Relaxed structures: Hf3S3Se2Te

In Hf3S3Se2Te, every Hf atom was replaced by Ti, Zr or Sn. Each began in the structure of Hf3S3Se2Te, and the atoms and the lattice relaxed within its symmetry.

Hf3S3Se2Te (R3), relaxed in LDA (VASP):
{"group": "R3", "cell": {"a": 6.308, "c": 18.076}, "sites": [["Hf", "9b", 0.0047, 0.3334, 0.9936], ["S", "9b", 0.0038, 0.6668, 0.2515], ["Se", "3a", 0, 0, 0.0834], ["Se", "3a", 0, 0, 0.4167], ["Te", "3a", 0, 0, 0.7646]]}

Hf3S3Se2Te (R3), relaxed in SCAN+rVV10 (VASP):
{"group": "R3", "cell": {"a": 6.425, "c": 18.682}, "sites": [["Hf", "9b", 0.0047, 0.3334, 0.9938], ["S", "9b", 0.0043, 0.6674, 0.2552], ["Se", "3a", 0, 0, 0.0794], ["Se", "3a", 0, 0, 0.4128], ["Te", "3a", 0, 0, 0.7609]]}

Hf3S3Se2Te (R3), relaxed in r2SCAN+D3(BJ)-ATM+SOC (our DFT code):
{"group": "R3", "cell": {"a": 6.455, "c": 18.816}, "sites": [["Hf", "9b", 0, 0.3378, 0.3393], ["S", "9b", 0.0005, 0.671, 0.4113], ["Se", "3a", 0, 0, 0.5876], ["Se", "3a", 0, 0, 0.921], ["Te", "3a", 0, 0, 0.2395]]}

Hf3S3Se2Te (R3), relaxed in HSE06+D3(BJ) (our DFT code):
{"group": "R3", "cell": {"a": 6.379, "c": 17.941}, "sites": [["Hf", "9b", 0.0046, 0.3334, 0.6727], ["S", "9b", 0.0008, 0.6711, 0.4158], ["Se", "3a", 0, 0, 0.5828], ["Se", "3a", 0, 0, 0.9161], ["Te", "3a", 0, 0, 0.2355]]}

Hf3S3Se2Te (R3), relaxed in optB88-vdW (CP2K):
{"group": "R3", "cell": {"a": 6.479, "c": 18.724}, "sites": [["Hf", "9b", 0.0047, 0.3334, 0.9937], ["S", "9b", 0.0045, 0.6673, 0.2544], ["Se", "3a", 0, 0, 0.0804], ["Se", "3a", 0, 0, 0.4138], ["Te", "3a", 0, 0, 0.7616]]}

Ti3S3Se2Te (R3), relaxed in rVV10 (our DFT code):
{"group": "R3", "cell": {"a": 6.133, "c": 18.361}, "sites": [["S", "9b", 0.005, 0.6671, 0.2546], ["Se", "3a", 0, 0, 0.0819], ["Se", "3a", 0, 0, 0.4153], ["Te", "3a", 0, 0, 0.7621], ["Ti", "9b", 0.0066, 0.3334, 0.9923]]}

Ti3S3Se2Te (R3), relaxed in HSE06+D3(BJ) (our DFT code):
{"group": "R3", "cell": {"a": 5.955, "c": 17.475}, "sites": [["S", "9b", 0.005, 0.6674, 0.2512], ["Se", "3a", 0, 0, 0.0846], ["Se", "3a", 0, 0, 0.4179], ["Te", "3a", 0, 0, 0.7644], ["Ti", "9b", 0, 0.339, 0.6598]]}

Zr3S3Se2Te (R3), relaxed in rVV10 (our DFT code):
{"group": "R3", "cell": {"a": 6.571, "c": 18.548}, "sites": [["S", "9b", 0.0005, 0.6714, 0.4139], ["Se", "3a", 0, 0, 0.584], ["Se", "3a", 0, 0, 0.9174], ["Te", "3a", 0, 0, 0.2364], ["Zr", "9b", 0.0001, 0.3381, 0.3402]]}

Zr3S3Se2Te (R3), relaxed in HSE06+D3(BJ) (our DFT code):
{"group": "R3", "cell": {"a": 6.41, "c": 17.821}, "sites": [["S", "9b", 0.0048, 0.6674, 0.2501], ["Se", "3a", 0, 0, 0.085], ["Se", "3a", 0, 0, 0.4183], ["Te", "3a", 0, 0, 0.7655], ["Zr", "9b", 0, 0.338, 0.6603]]}

Sn3S3Se2Te (R3), relaxed in rVV10 (our DFT code):
{"group": "R3", "cell": {"a": 6.742, "c": 18.086}, "sites": [["S", "9b", 0.0001, 0.6642, 0.0854], ["Se", "3a", 0, 0, 0.5812], ["Se", "3a", 0, 0, 0.9156], ["Sn", "9b", 0.0007, 0.3397, 0.3373], ["Te", "3a", 0, 0, 0.235]]}

Sn3S3Se2Te (R3), relaxed in LDA (VASP):
{"group": "R3", "cell": {"a": 6.53, "c": 17.632}, "sites": [["S", "9b", 0.0008, 0.6645, 0.0861], ["Se", "3a", 0, 0, 0.5808], ["Se", "3a", 0, 0, 0.915], ["Sn", "9b", 0.0006, 0.3388, 0.3374], ["Te", "3a", 0, 0, 0.2337]]}

Sn3S3Se2Te (R3), relaxed in SCAN+rVV10 (VASP):
{"group": "R3", "cell": {"a": 6.573, "c": 18.65}, "sites": [["S", "9b", 0.0017, 0.668, 0.2521], ["Se", "3a", 0, 0, 0.0806], ["Se", "3a", 0, 0, 0.4146], ["Sn", "9b", 0.0062, 0.3338, 0.9961], ["Te", "3a", 0, 0, 0.7601]]}

Sn3S3Se2Te (R3), relaxed in r2SCAN+D3(BJ)-ATM+SOC (our DFT code):
{"group": "R3", "cell": {"a": 6.575, "c": 18.746}, "sites": [["S", "9b", 0.0021, 0.668, 0.2528], ["Se", "3a", 0, 0, 0.0799], ["Se", "3a", 0, 0, 0.4136], ["Sn", "9b", 0.0052, 0.3336, 0.9961], ["Te", "3a", 0, 0, 0.7599]]}

Sn3S3Se2Te (R3), relaxed in HSE06+D3(BJ) (our DFT code):
{"group": "R3", "cell": {"a": 6.494, "c": 17.839}, "sites": [["S", "9b", 0.0027, 0.6688, 0.2493], ["Se", "3a", 0, 0, 0.0834], ["Se", "3a", 0, 0, 0.4175], ["Sn", "9b", 0.0052, 0.3338, 0.9959], ["Te", "3a", 0, 0, 0.7634]]}

Sn3S3Se2Te (R3), relaxed in optB88-vdW (CP2K):
{"group": "R3", "cell": {"a": 6.761, "c": 18.13}, "sites": [["S", "9b", 0.0024, 0.6688, 0.2481], ["Se", "3a", 0, 0, 0.0841], ["Se", "3a", 0, 0, 0.4182], ["Sn", "9b", 0.0066, 0.3338, 0.9963], ["Te", "3a", 0, 0, 0.7645]]}

Ti3S3Se2Te (R3), held on the lattice of Hf3S3Se2Te, relaxed in r2SCAN+D3(BJ) (our DFT code):
{"group": "R3", "cell": {"a": 6.452, "c": 18.676}, "sites": [["S", "9b", 0.0002, 0.6739, 0.4044], ["Se", "3a", 0, 0, 0.5925], ["Se", "3a", 0, 0, 0.9259], ["Te", "3a", 0, 0, 0.245], ["Ti", "9b", 0.0003, 0.3426, 0.3411]]}

Ti3S3Se2Te (R3), held on the lattice of Hf3S3Se2Te, relaxed in rVV10 (our DFT code):
{"group": "R3", "cell": {"a": 6.521, "c": 18.613}, "sites": [["S", "9b", 0.0001, 0.6737, 0.4056], ["Se", "3a", 0, 0, 0.5905], ["Se", "3a", 0, 0, 0.924], ["Te", "3a", 0, 0, 0.243], ["Ti", "9b", 0.0004, 0.3434, 0.3419]]}

Ti3S3Se2Te (R3), held on the lattice of Hf3S3Se2Te, relaxed in HSE06+D3(BJ) (our DFT code):
{"group": "R3", "cell": {"a": 6.378, "c": 17.942}, "sites": [["S", "9b", 0.0005, 0.6741, 0.4076], ["Se", "3a", 0, 0, 0.5894], ["Se", "3a", 0, 0, 0.9228], ["Te", "3a", 0, 0, 0.2423], ["Ti", "9b", 0.0002, 0.3419, 0.3408]]}
